Relaxed structures: Zr5Sb3As

In Zr5Sb3As, one Sb atom in 12 was replaced by Sn or Bi. All runs used one cell of 36 atoms, in which the atoms and the lattice relaxed.

Zr5Sb3As (P63/mcm), relaxed in mBEEF (VASP):
{"group": "P6_3/mcm", "cell": {"a": 8.57, "c": 5.881}, "sites": [["As", "2b", 0, 0, 0], ["Sb", "6g", 0, 0.3962, 0.75], ["Zr", "4d", "1/3", "2/3", 0], ["Zr", "6g", 0, 0.2625, 0.25]]}

Sn substituting for Sb in Zr5Sb3As (P63/mcm), 1 in 12, relaxed in r2SCAN (our DFT code):
{"group": "Amm2", "cell": {"a": 11.878, "b": 14.968, "c": 8.634}, "sites": [["As", "4c", 0.1244, 0, 0.001], ["As", "4c", 0.3747, 0, 0.9984], ["Sb", "2a", 0, 0, 0.6045], ["Sb", "4c", 0.2525, 0, 0.3974], ["Sb", "4d", 0, 0.1978, 0.1979], ["Sb", "4e", 0.5, 0.1974, 0.1976], ["Sb", "8f", 0.25, 0.1977, 0.8019], ["Sn", "2b", 0.5, 0, 0.6041], ["Zr", "2a", 0, 0, 0.2638], ["Zr", "2b", 0.5, 0, 0.2597], ["Zr", "4c", 0.249, 0, 0.7382], ["Zr", "4d", 0, 0.1314, 0.8688], ["Zr", "4e", 0.5, 0.1319, 0.8683], ["Zr", "8f", 0.125, 0.1666, 0.4998], ["Zr", "8f", 0.2499, 0.1311, 0.1316], ["Zr", "8f", 0.3753, 0.167, 0.4999]]}

Sn substituting for Sb in Zr5Sb3As (P63/mcm), 1 in 12, relaxed in PBEsol (our DFT code):
{"group": "Amm2", "cell": {"a": 11.719, "b": 14.827, "c": 8.553}, "sites": [["As", "4c", 0.1243, 0, 0.0009], ["As", "4c", 0.3746, 0, 0.9983], ["Sb", "2a", 0, 0, 0.6051], ["Sb", "4c", 0.2523, 0, 0.3965], ["Sb", "4d", 0, 0.1975, 0.1974], ["Sb", "4e", 0.5, 0.1972, 0.1975], ["Sb", "8f", 0.2501, 0.1974, 0.8022], ["Sn", "2b", 0.5, 0, 0.6052], ["Zr", "2a", 0, 0, 0.2643], ["Zr", "2b", 0.5, 0, 0.2603], ["Zr", "4c", 0.2486, 0, 0.7376], ["Zr", "4d", 0, 0.1317, 0.8685], ["Zr", "4e", 0.5, 0.1322, 0.8686], ["Zr", "8f", 0.125, 0.1666, 0.4997], ["Zr", "8f", 0.2499, 0.1313, 0.1318], ["Zr", "8f", 0.3752, 0.1671, 0.5]]}

Sn substituting for Sb in Zr5Sb3As (P63/mcm), 1 in 12, relaxed in mBEEF (VASP):
{"group": "Amm2", "cell": {"a": 11.766, "b": 14.852, "c": 8.569}, "sites": [["As", "4c", 0.1242, 0, 0.0009], ["As", "4c", 0.3745, 0, 0.9984], ["Sb", "2a", 0, 0, 0.6037], ["Sb", "4c", 0.2522, 0, 0.3979], ["Sb", "4d", 0, 0.1982, 0.1981], ["Sb", "4e", 0.5, 0.1979, 0.1982], ["Sb", "8f", 0.2501, 0.1981, 0.8014], ["Sn", "2b", 0.5, 0, 0.6038], ["Zr", "2a", 0, 0, 0.2634], ["Zr", "2b", 0.5, 0, 0.259], ["Zr", "4c", 0.2487, 0, 0.7386], ["Zr", "4d", 0, 0.1313, 0.8689], ["Zr", "4e", 0.5, 0.1318, 0.8695], ["Zr", "8f", 0.1249, 0.1666, 0.4997], ["Zr", "8f", 0.2497, 0.1309, 0.1313], ["Zr", "8f", 0.3751, 0.1672, 0.4998]]}

Sn substituting for Sb in Zr5Sb3As (P63/mcm), 1 in 12, relaxed in HSE06 (our DFT code):
{"group": "Amm2", "cell": {"a": 11.8, "b": 14.899, "c": 8.594}, "sites": [["As", "4c", 0.1243, 0, 0.001], ["As", "4c", 0.3746, 0, 0.9982], ["Sb", "2a", 0, 0, 0.6043], ["Sb", "4c", 0.2525, 0, 0.3976], ["Sb", "4d", 0, 0.1979, 0.198], ["Sb", "4e", 0.5, 0.1975, 0.1977], ["Sb", "8f", 0.25, 0.1978, 0.8018], ["Sn", "2b", 0.5, 0, 0.604], ["Zr", "2a", 0, 0, 0.264], ["Zr", "2b", 0.5, 0, 0.2595], ["Zr", "4c", 0.2487, 0, 0.7382], ["Zr", "4d", 0, 0.1315, 0.8688], ["Zr", "4e", 0.5, 0.1321, 0.8686], ["Zr", "8f", 0.1249, 0.1666, 0.4998], ["Zr", "8f", 0.2498, 0.1311, 0.1316], ["Zr", "8f", 0.3752, 0.1671, 0.4998]]}

Bi substituting for Sb in Zr5Sb3As (P63/mcm), 1 in 12, relaxed in r2SCAN (our DFT code):
{"group": "Amm2", "cell": {"a": 11.894, "b": 14.979, "c": 8.653}, "sites": [["As", "4c", 0.1237, 0, 0.0012], ["As", "4c", 0.3737, 0, 0.9977], ["Bi", "2b", 0.5, 0, 0.6059], ["Sb", "2a", 0, 0, 0.6045], ["Sb", "4c", 0.2501, 0, 0.3954], ["Sb", "4d", 0, 0.1978, 0.1975], ["Sb", "4e", 0.5, 0.1977, 0.1987], ["Sb", "8f", 0.2497, 0.1975, 0.8018], ["Zr", "2a", 0, 0, 0.2642], ["Zr", "2b", 0.5, 0, 0.2577], ["Zr", "4c", 0.246, 0, 0.7375], ["Zr", "4d", 0, 0.1318, 0.8683], ["Zr", "4e", 0.5, 0.1331, 0.873], ["Zr", "8f", 0.1247, 0.1668, 0.4995], ["Zr", "8f", 0.2493, 0.1314, 0.1315], ["Zr", "8f", 0.3742, 0.1682, 0.4994]]}

Bi substituting for Sb in Zr5Sb3As (P63/mcm), 1 in 12, relaxed in PBEsol (our DFT code):
{"group": "Amm2", "cell": {"a": 11.737, "b": 14.835, "c": 8.57}, "sites": [["As", "4c", 0.1263, 0, 0.9977], ["As", "4c", 0.3763, 0, 0.0013], ["Bi", "2a", 0, 0, 0.6065], ["Sb", "2b", 0.5, 0, 0.605], ["Sb", "4c", 0.2498, 0, 0.3949], ["Sb", "4d", 0, 0.1974, 0.1986], ["Sb", "4e", 0.5, 0.1975, 0.1972], ["Sb", "8f", 0.2503, 0.1973, 0.8021], ["Zr", "2a", 0, 0, 0.2583], ["Zr", "2b", 0.5, 0, 0.2647], ["Zr", "4c", 0.254, 0, 0.7372], ["Zr", "4d", 0, 0.1332, 0.8727], ["Zr", "4e", 0.5, 0.132, 0.8681], ["Zr", "8f", 0.1258, 0.1682, 0.4994], ["Zr", "8f", 0.2506, 0.1316, 0.1316], ["Zr", "8f", 0.3753, 0.1668, 0.4995]]}

Bi substituting for Sb in Zr5Sb3As (P63/mcm), 1 in 12, relaxed in mBEEF (VASP):
{"group": "Amm2", "cell": {"a": 11.783, "b": 14.861, "c": 8.586}, "sites": [["As", "4c", 0.1264, 0, 0.9978], ["As", "4c", 0.3763, 0, 0.0011], ["Bi", "2a", 0, 0, 0.605], ["Sb", "2b", 0.5, 0, 0.6037], ["Sb", "4c", 0.2502, 0, 0.3961], ["Sb", "4d", 0, 0.1981, 0.1991], ["Sb", "4e", 0.5, 0.1982, 0.198], ["Sb", "8f", 0.2503, 0.1979, 0.8014], ["Zr", "2a", 0, 0, 0.2572], ["Zr", "2b", 0.5, 0, 0.2637], ["Zr", "4c", 0.254, 0, 0.7379], ["Zr", "4d", 0, 0.1327, 0.8733], ["Zr", "4e", 0.5, 0.1316, 0.8686], ["Zr", "8f", 0.1258, 0.1682, 0.4994], ["Zr", "8f", 0.2507, 0.1311, 0.1313], ["Zr", "8f", 0.3753, 0.1668, 0.4996]]}

Bi substituting for Sb in Zr5Sb3As (P63/mcm), 1 in 12, relaxed in HSE06 (our DFT code):
{"group": "Amm2", "cell": {"a": 11.815, "b": 14.91, "c": 8.612}, "sites": [["As", "4c", 0.1264, 0, 0.9977], ["As", "4c", 0.3765, 0, 0.0011], ["Bi", "2a", 0, 0, 0.6057], ["Sb", "2b", 0.5, 0, 0.6043], ["Sb", "4c", 0.25, 0, 0.3956], ["Sb", "4d", 0, 0.1978, 0.1988], ["Sb", "4e", 0.5, 0.1978, 0.1976], ["Sb", "8f", 0.2502, 0.1976, 0.8017], ["Zr", "2a", 0, 0, 0.2578], ["Zr", "2b", 0.5, 0, 0.2643], ["Zr", "4c", 0.2541, 0, 0.7374], ["Zr", "4d", 0, 0.133, 0.873], ["Zr", "4e", 0.5, 0.1319, 0.8682], ["Zr", "8f", 0.1257, 0.1682, 0.4994], ["Zr", "8f", 0.2508, 0.1314, 0.1315], ["Zr", "8f", 0.3753, 0.1668, 0.4996]]}
